Orthorhombic Na3Cu3P2 from first principles

This crystal was built from Na3Li3P2 (Pmmm; itself made from Li3N by substitution) by replacing Li by Cu.

How was it computed?
PBEsol: plane-wave DFT (VASP), gave the structure
MACE-MPA-0: machine-learned potential, relaxed for itself

Computing times, on virtual CPUs of a shared server
Method | k-points | One run
PBEsol (VASP) | 8×7×5 | 3.8 min on 4 CPUs
MACE-MPA-0 | n/a | under 1 s on 1 CPU
One run is the wall time to compute the 8-atom cell from scratch, at fixed geometry with those k-points, plus any analysis of its bands, orbitals and charges, which differs between methods.

A machine-learned potential finds that this structure, once disturbed, distorts and gains at least 375 meV per atom. The formation energy's elemental references include orthorhombic P.

What does the calculation predict?
Formation energy (eV/atom): PBEsol gives 0.245, MACE-MPA-0 gives 0.131
Volume per atom (Å³): PBEsol gives 21.81, MACE-MPA-0 gives 22.98

It has no band gap in PBEsol.

What is known of its stability?
At 0 K, MACE-MPA-0 finds it unstable, with imaginary vibration at the zone centre (down to 108i cm⁻¹). In PBEsol it is unstable against its elements.

Where are the atoms?
Orthorhombic, Pmmm (No. 47), with a = 4.494 Å, b = 4.825 Å, c = 8.048 Å
Cu 2s (1/2, 0, 0.144), 1h (1/2, 1/2, 1/2)
Na 1e (0, 1/2, 0), 2q (0, 0, 0.330)
P 1a (0, 0, 0), 1d (1/2, 0, 1/2)